Relaxed structures: FeMn2CSn

Hydrostatic pressure was applied to FeMn2CSn. The atoms and the lattice relaxed at each pressure.

FeMn2CSn (P4/mmm), at 2 GPa, spin-polarized, relaxed in PBE (VASP):
{"group": "P4/mmm", "cell": {"a": 3.86, "c": 3.882}, "sites": [["C", "1d", 0.5, 0.5, 0.5], ["Fe", "1c", 0.5, 0.5, 0], ["Mn", "2e", 0, 0.5, 0.5], ["Sn", "1a", 0, 0, 0]]}

FeMn2CSn (P4/mmm), at 4 GPa, spin-polarized, relaxed in PBE (VASP):
{"group": "P4/mmm", "cell": {"a": 3.846, "c": 3.871}, "sites": [["C", "1d", 0.5, 0.5, 0.5], ["Fe", "1c", 0.5, 0.5, 0], ["Mn", "2e", 0, 0.5, 0.5], ["Sn", "1a", 0, 0, 0]]}

FeMn2CSn (P4/mmm), at 8 GPa, spin-polarized, relaxed in PBE (VASP):
{"group": "P4/mmm", "cell": {"a": 3.825, "c": 3.848}, "sites": [["C", "1d", 0.5, 0.5, 0.5], ["Fe", "1c", 0.5, 0.5, 0], ["Mn", "2e", 0, 0.5, 0.5], ["Sn", "1a", 0, 0, 0]]}
